Relaxed structures: InGaAl3Sb5

Films of InGaAl3Sb5 with (010) faces were cut to different thicknesses. Each has the bulk's composition, and bare surfaces. Indices refer to the conventional cell of the ordered crystal (Imm2). On the tetragonal axes of the simpler crystal in which Al and Ga aren't told apart, (010) is of the type {100}. The in-plane lattice was held at the bulk's, and all atoms relaxed.

InGaAl3Sb5 (Imm2), relaxed in HSE06:
{"group": "Imm2", "cell": {"a": 4.411, "b": 4.411, "c": 31.175}, "sites": [["Al", "2a", 0, 0, 0.2014], ["Al", "2a", 0, 0, 0.3963], ["Al", "2a", 0, 0, 0.6035], ["Ga", "2a", 0, 0, 0.7988], ["In", "2a", 0, 0, 0.9999], ["Sb", "2b", 0, 0.5, 0.0551], ["Sb", "2b", 0, 0.5, 0.2502], ["Sb", "2b", 0, 0.5, 0.4447], ["Sb", "2b", 0, 0.5, 0.6525], ["Sb", "2b", 0, 0.5, 0.8475]]}

InGaAl3Sb5 (Imm2), relaxed in PBEsol:
{"group": "Imm2", "cell": {"a": 4.401, "b": 4.401, "c": 31.04}, "sites": [["Al", "2b", 0, 0.5, 0.2016], ["Al", "2b", 0, 0.5, 0.3962], ["Al", "2b", 0, 0.5, 0.6035], ["Ga", "2b", 0, 0.5, 0.7989], ["In", "2b", 0, 0.5, 0.9999], ["Sb", "2a", 0, 0, 0.0551], ["Sb", "2a", 0, 0, 0.2504], ["Sb", "2a", 0, 0, 0.4446], ["Sb", "2a", 0, 0, 0.6526], ["Sb", "2a", 0, 0, 0.8473]]}

The (010) surface of InGaAl3Sb5 (Imm2), 4.4 Å film, relaxed in HSE06:
20
Lattice="31.1747 0 0 0 4.4112 0 0 0 15.2009" pbc="T T F"
Sb 16.992 0 5.934
Sb 10.688 0 6.015
Sb 29.221 0 6.321
Sb 4.356 0 6.416
Sb 23.258 0 6.409
Al 9.655 2.206 7.089
In 15.796 2.206 7.138
Ga 22.129 2.206 7.373
Al 28.213 2.206 7.439
Al 3.36 2.206 7.529
Al 18.947 0 7.672
Ga 6.542 0 7.828
Al 12.626 0 7.762
In 0.209 0 8.063
Al 25.242 0 8.111
Sb 7.671 2.206 8.792
Sb 19.943 2.206 8.785
Sb 13.633 2.206 8.88
Sb 26.275 2.206 9.186
Sb 1.405 2.206 9.267

The (010) surface of InGaAl3Sb5 (Imm2), 4.4 Å film, relaxed in PBEsol:
20
Lattice="31.04 0 0 0 4.4011 0 0 0 15.2009" pbc="T T F"
Sb 16.904 0 5.949
Sb 10.621 0 5.992
Sb 29.069 0 6.318
Sb 4.352 0 6.408
Sb 23.152 0 6.39
Al 9.628 2.201 7.114
In 15.73 2.201 7.171
Ga 22.051 2.201 7.378
Al 3.363 2.201 7.534
Al 28.091 2.201 7.472
Al 12.571 0 7.729
Al 18.883 0 7.667
Ga 6.531 0 7.823
In 0.21 0 8.03
Al 25.148 0 8.087
Sb 7.632 2.201 8.811
Sb 19.872 2.201 8.793
Sb 13.549 2.201 8.883
Sb 26.141 2.201 9.209
Sb 1.384 2.201 9.252

The (010) surface of InGaAl3Sb5 (Imm2), 4.4 Å film, relaxed in r2SCAN:
20
Lattice="31.2019 0 0 0 4.4151 0 0 0 15.2009" pbc="T T F"
Sb 17.001 0 5.936
Sb 10.7 0 6.015
Sb 29.244 0 6.317
Sb 4.361 0 6.427
Sb 23.276 0 6.421
Al 9.663 2.208 7.082
In 15.81 2.208 7.146
Ga 22.151 2.208 7.376
Al 28.241 2.208 7.439
Al 3.362 2.208 7.533
Al 18.963 0 7.667
Ga 6.55 0 7.825
Al 12.64 0 7.762
In 0.209 0 8.055
Al 25.264 0 8.119
Sb 7.675 2.208 8.78
Sb 19.962 2.208 8.774
Sb 13.643 2.208 8.884
Sb 26.301 2.208 9.186
Sb 1.4 2.208 9.265

The (010) surface of InGaAl3Sb5 (Imm2), 6.6 Å film, relaxed in HSE06:
30
Lattice="31.1747 0 0 0 4.4112 0 0 0 17.4018" pbc="T T F"
Sb 29.491 0 6.15
Sb 17.375 0 6.235
Sb 4.745 0 6.269
Sb 10.852 0 6.277
Sb 23.432 0 6.287
In 15.831 2.206 6.903
Al 28.22 2.206 6.921
Al 3.427 2.206 6.954
Al 9.549 2.206 6.977
Ga 22.123 2.206 6.982
Ga 5.937 0 8.701
Al 12.073 0 8.701
Al 18.51 0 8.701
Al 24.661 0 8.701
In 30.814 0 8.701
Sb 1.425 2.206 8.701
Sb 7.517 2.206 8.701
Sb 13.646 2.206 8.701
Sb 20.092 2.206 8.701
Sb 26.238 2.206 8.701
Al 3.427 2.206 10.448
Al 9.549 2.206 10.424
Ga 22.123 2.206 10.42
In 15.831 2.206 10.499
Al 28.22 2.206 10.481
Sb 4.745 0 11.133
Sb 10.852 0 11.125
Sb 23.432 0 11.115
Sb 17.375 0 11.167
Sb 29.491 0 11.252

The (010) surface of InGaAl3Sb5 (Imm2), 6.6 Å film, relaxed in PBEsol:
30
Lattice="31.04 0 0 0 4.4011 0 0 0 17.4018" pbc="T T F"
Sb 29.37 0 6.146
Sb 17.312 0 6.228
Sb 4.742 0 6.268
Sb 10.821 0 6.267
Sb 23.325 0 6.279
In 15.779 2.201 6.93
Al 28.105 2.201 6.948
Al 3.425 2.201 6.98
Al 9.526 2.201 7.006
Ga 22.035 2.201 7.004
Ga 5.889 0 8.701
Al 12 0 8.701
Al 18.407 0 8.701
Al 24.515 0 8.701
In 30.648 0 8.701
Sb 1.4 2.201 8.701
Sb 7.469 2.201 8.701
Sb 13.579 2.201 8.701
Sb 19.994 2.201 8.701
Sb 26.098 2.201 8.701
Al 3.425 2.201 10.422
Al 9.526 2.201 10.396
Ga 22.035 2.201 10.398
In 15.779 2.201 10.472
Al 28.105 2.201 10.454
Sb 4.742 0 11.134
Sb 10.821 0 11.134
Sb 23.325 0 11.123
Sb 17.312 0 11.174
Sb 29.37 0 11.255

The (010) surface of InGaAl3Sb5 (Imm2), 6.6 Å film, relaxed in r2SCAN:
30
Lattice="31.2019 0 0 0 4.4151 0 0 0 17.4018" pbc="T T F"
Sb 29.514 0 6.144
Sb 17.397 0 6.233
Sb 4.751 0 6.268
Sb 10.854 0 6.272
Sb 23.449 0 6.284
Al 3.429 2.208 6.945
In 15.851 2.208 6.905
Al 28.243 2.208 6.912
Al 9.549 2.208 6.968
Ga 22.149 2.208 6.982
Ga 5.939 0 8.701
Al 12.079 0 8.701
Al 18.536 0 8.701
Al 24.682 0 8.701
In 30.836 0 8.701
Sb 1.43 2.208 8.701
Sb 7.52 2.208 8.701
Sb 13.655 2.208 8.701
Sb 20.121 2.208 8.701
Sb 26.263 2.208 8.701
Al 9.549 2.208 10.434
Ga 22.149 2.208 10.42
Al 3.429 2.208 10.456
In 15.851 2.208 10.497
Al 28.243 2.208 10.49
Sb 4.751 0 11.134
Sb 10.854 0 11.13
Sb 23.449 0 11.118
Sb 17.397 0 11.169
Sb 29.514 0 11.258

The (010) surface of InGaAl3Sb5 (Imm2), 8.8 Å film, relaxed in HSE06:
40
Lattice="31.1747 0 0 0 4.4112 0 0 0 19.6028" pbc="T T F"
Sb 17.408 0 6.137
Sb 10.824 0 6.185
Sb 29.46 0 6.151
Sb 4.743 0 6.277
Sb 23.447 0 6.293
Al 9.608 2.206 7.037
In 15.942 2.206 6.972
Al 3.505 2.206 7.107
Ga 22.199 2.206 7.099
Al 28.27 2.206 7.059
Al 12.194 0 8.485
Al 18.624 0 8.52
Ga 6.081 0 8.598
Al 24.767 0 8.625
In 30.947 0 8.575
Sb 13.723 2.206 8.666
Sb 1.512 2.206 8.839
Sb 7.616 2.206 8.768
Sb 20.158 2.206 8.766
Sb 26.307 2.206 8.839
Sb 4.571 0 10.837
Sb 10.72 0 10.763
Sb 17.099 0 10.764
Sb 23.204 0 10.834
Sb 29.31 0 10.937
Al 9.179 2.206 10.978
In 15.36 2.206 11.028
Ga 21.668 2.206 11.005
Al 3.037 2.206 11.083
Al 27.781 2.206 11.118
Ga 6.612 0 12.504
Al 12.683 0 12.544
Al 19.092 0 12.495
In 0.354 0 12.631
Al 25.196 0 12.566
Sb 7.859 2.206 13.31
Sb 20.331 2.206 13.326
Sb 26.411 2.206 13.418
Sb 1.821 2.206 13.466
Sb 13.873 2.206 13.452

The (010) surface of InGaAl3Sb5 (Imm2), 8.8 Å film, relaxed in PBEsol:
40
Lattice="31.04 0 0 0 4.4011 0 0 0 19.6028" pbc="T T F"
Sb 17.327 0 6.15
Sb 29.342 0 6.13
Sb 10.791 0 6.185
Sb 4.752 0 6.278
Sb 23.323 0 6.285
In 15.883 2.201 7.03
Al 3.52 2.201 7.133
Al 9.593 2.201 7.078
Ga 22.103 2.201 7.125
Al 28.167 2.201 7.072
Al 12.125 0 8.499
Al 18.528 0 8.534
Ga 6.054 0 8.603
Al 24.643 0 8.611
In 30.802 0 8.558
Sb 13.651 2.201 8.697
Sb 1.496 2.201 8.828
Sb 7.577 2.201 8.782
Sb 20.062 2.201 8.781
Sb 26.182 2.201 8.829
Sb 4.542 0 10.821
Sb 10.662 0 10.774
Sb 17.016 0 10.775
Sb 23.097 0 10.821
Sb 29.171 0 10.906
Al 9.123 2.201 10.992
In 15.282 2.201 11.045
Ga 21.574 2.201 11
Al 3.008 2.201 11.069
Al 27.645 2.201 11.104
Ga 6.583 0 12.477
Al 12.647 0 12.531
Al 19.04 0 12.47
Al 25.113 0 12.524
In 0.363 0 12.573
Sb 7.803 2.201 13.318
Sb 20.272 2.201 13.325
Sb 26.311 2.201 13.418
Sb 1.807 2.201 13.453
Sb 13.822 2.201 13.473

The (010) surface of InGaAl3Sb5 (Imm2), 8.8 Å film, relaxed in r2SCAN:
40
Lattice="31.2019 0 0 0 4.4151 0 0 0 19.6028" pbc="T T F"
Sb 17.43 0 6.141
Sb 29.488 0 6.14
Sb 10.831 0 6.186
Sb 4.762 0 6.281
Sb 23.455 0 6.292
Al 9.608 2.208 7.023
In 15.959 2.208 6.973
Al 28.294 2.208 7.039
Al 3.512 2.208 7.091
Ga 22.214 2.208 7.094
Al 12.2 0 8.492
Al 18.641 0 8.53
Ga 6.089 0 8.607
Al 24.786 0 8.623
In 30.97 0 8.573
Sb 13.731 2.208 8.663
Sb 1.517 2.208 8.822
Sb 7.623 2.208 8.764
Sb 20.179 2.208 8.761
Sb 26.331 2.208 8.822
Sb 4.578 0 10.842
Sb 10.73 0 10.781
Sb 17.118 0 10.781
Sb 23.224 0 10.839
Sb 29.332 0 10.94
Al 9.185 2.208 10.979
In 15.369 2.208 11.03
Ga 21.69 2.208 10.996
Al 3.04 2.208 11.073
Al 27.801 2.208 11.11
Ga 6.613 0 12.509
Al 19.113 0 12.511
In 0.358 0 12.63
Al 12.693 0 12.564
Al 25.209 0 12.58
Sb 7.854 2.208 13.31
Sb 20.363 2.208 13.322
Sb 26.432 2.208 13.417
Sb 1.829 2.208 13.461
Sb 13.887 2.208 13.463
